Relaxed structures: FeAl

Films of FeAl with (110) faces were cut to different thicknesses. Each has the bulk's composition, and bare surfaces. The in-plane lattice was held at the bulk's, and all atoms relaxed.

The (110) surface of FeAl (Pm-3m), 4.1 Å film, spin-polarized, relaxed in PBE (VASP):
4
Lattice="2.8739 0 0 0 4.0643 0 0 0 15.0318" pbc="T T F"
Al 0 2.032 6.12
Fe 1.437 0 6.739
Fe 1.437 2.032 8.293
Al 0 0 8.911

The (110) surface of FeAl (Pm-3m), 6.1 Å film, spin-polarized, relaxed in PBE (VASP):
6
Lattice="2.8739 0 0 0 4.0643 0 0 0 17.0637" pbc="T T F"
Al 0 2.032 6.379
Fe 1.437 0 6.526
Al 0 0 8.532
Fe 1.437 2.032 8.532
Fe 1.437 0 10.538
Al 0 2.032 10.685

The (110) surface of FeAl (Pm-3m), 8.1 Å film, spin-polarized, relaxed in PBE (VASP):
8
Lattice="2.8739 0 0 0 4.0643 0 0 0 19.0955" pbc="T T F"
Al 0 2.032 6.258
Fe 1.437 0 6.632
Fe 1.437 2.032 8.354
Al 0 0 8.671
Al 0 2.032 10.425
Fe 1.437 0 10.741
Fe 1.437 2.032 12.463
Al 0 0 12.837

The (110) surface of FeAl (Pm-3m), 10.2 Å film, spin-polarized, relaxed in PBE (VASP):
10
Lattice="2.8739 0 0 0 4.0643 0 0 0 21.1274" pbc="T T F"
Al 0 2.032 6.211
Fe 1.437 0 6.604
Fe 1.437 2.032 8.346
Al 0 0 8.631
Fe 1.437 0 10.564
Al 0 2.032 10.564
Al 0 0 12.496
Fe 1.437 2.032 12.781
Fe 1.437 0 14.523
Al 0 2.032 14.917
